Relaxed structures: YTaO4

In YTaO4, every Y atom was replaced by Al, Ti or La. Each began in the structure of YTaO4, and the atoms and the lattice relaxed within its symmetry.

TiTaO4 (Cmmm), spin-polarized, relaxed in r2SCAN (VASP):
{"group": "Cmmm", "cell": {"a": 6.625, "b": 6.743, "c": 3.021}, "sites": [["O", "4h", 0.1992, 0.5, 0.5], ["O", "4i", 0, 0.1987, 0], ["Ta", "2d", 0, 0, 0.5], ["Ti", "2b", 0, 0.5, 0]]}

TiTaO4 (Cmmm), spin-polarized, relaxed in WC (SIESTA):
{"group": "Cmmm", "cell": {"a": 6.606, "b": 6.727, "c": 2.992}, "sites": [["O", "4h", 0.1985, 0.5, 0.5], ["O", "4i", 0, 0.2011, 0], ["Ta", "2d", 0, 0, 0.5], ["Ti", "2b", 0, 0.5, 0]]}

TiTaO4 (Cmmm), held on the lattice of YTaO4, spin-polarized, relaxed in r2SCAN (VASP):
{"group": "Cmmm", "cell": {"a": 6.923, "b": 7.139, "c": 3.226}, "sites": [["O", "4h", 0.1991, 0.5, 0.5], ["O", "4i", 0, 0.1793, 0], ["Ta", "2d", 0, 0, 0.5], ["Ti", "2b", 0, 0.5, 0]]}

TiTaO4 (Cmmm), held on the lattice of YTaO4, spin-polarized, relaxed in PBEsol (VASP):
{"group": "Cmmm", "cell": {"a": 6.906, "b": 7.109, "c": 3.211}, "sites": [["O", "4h", 0.1988, 0.5, 0.5], ["O", "4i", 0, 0.1828, 0], ["Ta", "2d", 0, 0, 0.5], ["Ti", "2b", 0, 0.5, 0]]}

TiTaO4 (Cmmm), held on the lattice of YTaO4, spin-polarized, relaxed in WC (SIESTA):
{"group": "Cmmm", "cell": {"a": 6.893, "b": 7.099, "c": 3.219}, "sites": [["O", "4h", 0.1989, 0.5, 0.5], ["O", "4i", 0, 0.1825, 0], ["Ta", "2d", 0, 0, 0.5], ["Ti", "2b", 0, 0.5, 0]]}
